Relaxed structures: Ru

Films of Ru with (10-11) faces were cut to different thicknesses. Each has the bulk's composition, and bare surfaces. The in-plane lattice was held at the bulk's, and all atoms relaxed.

Ru (P63/mmc), relaxed in r2SCAN+D3(BJ)-ATM:
{"group": "P6_3/mmc", "cell": {"a": 2.7, "c": 4.251}, "sites": [["Ru", "2c", "1/3", "2/3", 0.25]]}

The (10-11) surface of Ru (P63/mmc), 4.1 Å film, relaxed in r2SCAN:
4
Lattice="2.705 0 0 -1.3525 4.8595 0 0 0 15.384" pbc="T T F"
Ru 0 1.68 6.617
Ru 0 4.364 6.882
Ru 1.353 2.75 8.502
Ru 0 0.574 8.767

The (10-11) surface of Ru (P63/mmc), 4.1 Å film, relaxed in PBEsol:
4
Lattice="2.6924 0 0 -1.3462 4.8414 0 0 0 15.384" pbc="T T F"
Ru 0 1.675 6.619
Ru 0 4.342 6.885
Ru 1.346 2.746 8.499
Ru 0 0.571 8.765

The (10-11) surface of Ru (P63/mmc), 4.1 Å film, relaxed in r2SCAN+D3(BJ)-ATM:
4
Lattice="2.7002 0 0 -1.3501 4.8516 0 0 0 15.384" pbc="T T F"
Ru 0 1.678 6.617
Ru 0 4.356 6.88
Ru 1.35 2.747 8.504
Ru 0 0.572 8.767

The (10-11) surface of Ru (P63/mmc), 6.1 Å film, relaxed in r2SCAN:
6
Lattice="2.705 0 0 -1.3525 4.8595 0 0 0 17.4275" pbc="T T F"
Ru 0 1.687 6.576
Ru 0 4.331 6.884
Ru 1.353 2.799 8.574
Ru 0 0.583 8.853
Ru 0 3.91 10.543
Ru 1.353 1.695 10.852

The (10-11) surface of Ru (P63/mmc), 6.1 Å film, relaxed in PBEsol:
6
Lattice="2.6924 0 0 -1.3462 4.8414 0 0 0 17.4275" pbc="T T F"
Ru 0 1.681 6.585
Ru 0 4.313 6.891
Ru 1.346 2.791 8.569
Ru 0 0.578 8.859
Ru 0 3.898 10.537
Ru 1.346 1.688 10.842

The (10-11) surface of Ru (P63/mmc), 6.1 Å film, relaxed in r2SCAN+D3(BJ)-ATM:
6
Lattice="2.7002 0 0 -1.3501 4.8516 0 0 0 17.4275" pbc="T T F"
Ru 0 1.685 6.577
Ru 0 4.323 6.885
Ru 1.35 2.794 8.574
Ru 0 0.582 8.853
Ru 0 3.905 10.543
Ru 1.35 1.691 10.851

The (10-11) surface of Ru (P63/mmc), 8.2 Å film, relaxed in r2SCAN:
8
Lattice="2.705 0 0 -1.3525 4.8595 0 0 0 19.471" pbc="T T F"
Ru 0 1.677 6.595
Ru 0 4.335 6.866
Ru 1.353 2.798 8.513
Ru 0 0.553 8.841
Ru 0 3.955 10.63
Ru 1.353 1.71 10.958
Ru 0 0.173 12.605
Ru 0 2.831 12.876

The (10-11) surface of Ru (P63/mmc), 8.2 Å film, relaxed in PBEsol:
8
Lattice="2.6924 0 0 -1.3462 4.8414 0 0 0 19.471" pbc="T T F"
Ru 0 1.672 6.606
Ru 0 4.316 6.879
Ru 1.346 2.792 8.521
Ru 0 0.554 8.85
Ru 0 3.938 10.621
Ru 1.346 1.7 10.95
Ru 0 0.175 12.592
Ru 0 2.82 12.865

The (10-11) surface of Ru (P63/mmc), 8.2 Å film, relaxed in r2SCAN+D3(BJ)-ATM:
8
Lattice="2.7002 0 0 -1.3501 4.8516 0 0 0 19.471" pbc="T T F"
Ru 0 1.676 6.597
Ru 0 4.327 6.87
Ru 1.35 2.794 8.517
Ru 0 0.553 8.843
Ru 0 3.948 10.628
Ru 1.35 1.707 10.954
Ru 0 0.174 12.601
Ru 0 2.826 12.874

The (10-11) surface of Ru (P63/mmc), 10.2 Å film, relaxed in r2SCAN:
10
Lattice="2.705 0 0 -1.3525 4.8595 0 0 0 21.5144" pbc="T T F"
Ru 0 1.673 6.586
Ru 0 4.33 6.865
Ru 1.353 2.793 8.517
Ru 0 0.562 8.848
Ru 0 3.939 10.586
Ru 1.353 1.697 10.928
Ru 0 0.214 12.666
Ru 0 2.842 12.997
Ru 1.353 1.306 14.649
Ru 1.353 3.963 14.929

The (10-11) surface of Ru (P63/mmc), 10.2 Å film, relaxed in PBEsol:
10
Lattice="2.6924 0 0 -1.3462 4.8414 0 0 0 21.5144" pbc="T T F"
Ru 0 1.67 6.602
Ru 0 4.313 6.881
Ru 1.346 2.789 8.528
Ru 0 0.563 8.86
Ru 0 3.924 10.587
Ru 1.346 1.691 10.927
Ru 0 0.21 12.654
Ru 0 2.826 12.987
Ru 1.346 1.302 14.634
Ru 1.346 3.945 14.912

The (10-11) surface of Ru (P63/mmc), 10.2 Å film, relaxed in r2SCAN+D3(BJ)-ATM:
10
Lattice="2.7002 0 0 -1.3501 4.8516 0 0 0 21.5144" pbc="T T F"
Ru 0 1.672 6.59
Ru 0 4.321 6.869
Ru 1.35 2.79 8.523
Ru 0 0.562 8.852
Ru 0 3.933 10.587
Ru 1.35 1.694 10.928
Ru 0 0.213 12.662
Ru 0 2.837 12.992
Ru 1.35 1.305 14.645
Ru 1.35 3.955 14.925
